Relaxed structures: YHfZr3AlN2

Hydrostatic pressure was applied to YHfZr3AlN2. The atoms and the lattice relaxed at each pressure.

YHfZr3AlN2 (P3m1), at 5 GPa, relaxed in PBEsol (VASP):
{"group": "P3m1", "cell": {"a": 3.198, "c": 15.128}, "sites": [["Al", "1a", 0, 0, 0.4983], ["Hf", "1b", "1/3", "2/3", 0.3501], ["N", "1c", "2/3", "1/3", 0.2712], ["N", "1c", "2/3", "1/3", 0.7315], ["Y", "1b", "1/3", "2/3", 0.0005], ["Zr", "1a", 0, 0, 0.1852], ["Zr", "1a", 0, 0, 0.815], ["Zr", "1b", "1/3", "2/3", 0.6482]]}

YHfZr3AlN2 (P3m1), at 10 GPa, relaxed in PBEsol (VASP):
{"group": "P3m1", "cell": {"a": 3.164, "c": 14.942}, "sites": [["Al", "1a", 0, 0, 0.4984], ["Hf", "1b", "1/3", "2/3", 0.3502], ["N", "1c", "2/3", "1/3", 0.27], ["N", "1c", "2/3", "1/3", 0.7326], ["Y", "1b", "1/3", "2/3", 0.0004], ["Zr", "1a", 0, 0, 0.1829], ["Zr", "1a", 0, 0, 0.8173], ["Zr", "1b", "1/3", "2/3", 0.6481]]}

YHfZr3AlN2 (P3m1), at 15 GPa, relaxed in PBEsol (VASP):
{"group": "P3m1", "cell": {"a": 3.135, "c": 14.77}, "sites": [["Al", "1a", 0, 0, 0.4984], ["Hf", "1b", "1/3", "2/3", 0.3502], ["N", "1c", "2/3", "1/3", 0.2688], ["N", "1c", "2/3", "1/3", 0.7337], ["Y", "1b", "1/3", "2/3", 0.0003], ["Zr", "1a", 0, 0, 0.1809], ["Zr", "1a", 0, 0, 0.8195], ["Zr", "1b", "1/3", "2/3", 0.6482]]}
